TaB2 (I41/amd)

The starting structure is a calculated one from the Alexandria database (agm005541789).

Structure relaxed by r2SCAN in our DFT code. Relaxed separately: PBEsol (our DFT code).

Computing times, on virtual CPUs of a shared AMD EPYC server
Method | k-points | One run
r2SCAN (our DFT code) | 11×11×11 | 23 s on 1 CPU
PBEsol (our DFT code) | 11×11×11 | 18 s on 1 CPU
LAK (VASP) | 11×11×11 | not given
One run is the wall time to compute the 6-atom cell from scratch, at fixed geometry with those k-points, plus any analysis of its bands, orbitals and charges, which differs between methods.

The plasma energy is the unscreened one, from the bands' slopes on the Fermi surface, which was sampled on a fine grid of its own, and not on the k-mesh. It is not the plasmon's energy, which is shifted by transitions between bands. Among metals that have been measured, Drude fits to optical data mostly come within 10% of such values for simple and noble metals. They are up to about 40% lower for transition metals and their compounds, and lower still for strongly correlated ones. The mean over directions is a root mean square. Spin-orbit coupling can matter with Ta: in tests on metals with 5d elements, it lowered the plasma energy by 5% typically and 17% at most. The resistivity is only the part that phonons cause in a perfect, ordered crystal, by the Boltzmann equation with harmonic phonons and no thermal expansion. In tests, half of 74 compounds measured 1.1 to 2 times r2SCAN's value, or 1.2 to 2.1 times PBEsol's, in part from their defects. A quarter measured more, carbides often several times as much, and a few about a third less than was computed. Spin-orbit coupling is left out, and can matter with Ta: in tests with Ta, W, Re, Ir and Pt, leaving it out put the resistivity 4 to 36% low. The mean over directions is the inverse of the mean conductivity, and is near a polycrystal's value.

The crystal is tetragonal (I41/amd). Its primitive cell in POSCAR format:
TaB2
1.0
0 -3.1909 0
-3.1909 0 0
1.5955 -1.5955 -5.3628
B Ta
4 2
Direct
0.9169 0.0831 0.1662
0.8331 0.6669 0.3338
0.6669 0.8331 0.6662
0.0831 0.9169 0.8338
0.25 0.25 0.5
0.5 0.5 0

Method | Formation energy (eV/atom) | Volume per atom (Å³) | Resistivity from phonons at 300 K (mean over directions), in μΩ cm | Drude plasma energy (mean over directions), in eV
r2SCAN | −0.668 | 9.10 | 9.16 | 8.90
PBEsol | −0.705 | 9.02 | 8.30 | 8.79

It has no band gap in r2SCAN, and the states at the Fermi level are mainly Ta d and B p.

A sample of this composition has been made, with a cell that fits P6/mmm (Gasparov et al., 2001).

At 0 K, r2SCAN finds no imaginary vibration in a supercell of 384 atoms.